Monoclinic Al2TaNbO8 from first principles

The starting structure is that of AlTaO4 (C2/m), with half of the Ta replaced by Nb in one ordered arrangement.

Structure relaxed by PBE in the program VASP. Relaxed separately: the machine-learned potential MACE-MPA-0.

Computing times, on virtual CPUs of a shared server
Method | k-points | One run
PBE (VASP) | 7×7×4 | 3.3 min on 2 CPUs
MACE-MPA-0 | n/a | under 1 s on 1 CPU
One run is the wall time to compute the 12-atom cell from scratch, at fixed geometry with those k-points, plus any analysis of its bands, orbitals and charges, which differs between methods.

In PBE, the valence edge lies off the points of symmetry and was only roughly located, which at times puts the hole mass 10% or more off.

The crystal is monoclinic (Cm). Its primitive cell in POSCAR format:
Al2TaNbO8
1.0
-5.2444 -3.1725 -1.9006
-5.2444 -3.1725 1.9006
-1.5156 6.345 0
O Al Nb Ta
8 2 1 1
Direct
0.6421 0.6421 0.204
0.3579 0.3579 0.7955
0.0568 0.0568 0.8639
0.9429 0.9429 0.1386
0.8595 0.8595 0.4753
0.1407 0.1407 0.526
0.7376 0.7376 0.8587
0.2622 0.2622 0.1424
0.2013 0.2013 0.8201
0.799 0.799 0.1772
0.895 0.895 0.7643
0.1051 0.1051 0.2337

Ta has 6 O at 1.82 to 2.30 Å; Nb has 6 O at 1.80 to 2.33 Å; Al has 6 O at 1.83 to 2.01 Å.

At 0 K, MACE-MPA-0 finds no imaginary vibration at the zone centre.

Band gap (eV): PBE gives 3.65
Formation energy (eV/atom): PBE gives −2.913, MACE-MPA-0 gives −3.029
Volume per atom (Å³): PBE gives 12.06, MACE-MPA-0 gives 12.24
Bulk modulus (GPa): MACE-MPA-0 gives 167
Harmonic-mean electron mass (m_e): PBE gives 1.553
Harmonic-mean hole mass (m_e): PBE gives 2.95

In PBE the gap is indirect; the valence edge is mainly O p; the conduction edge is mainly Nb d.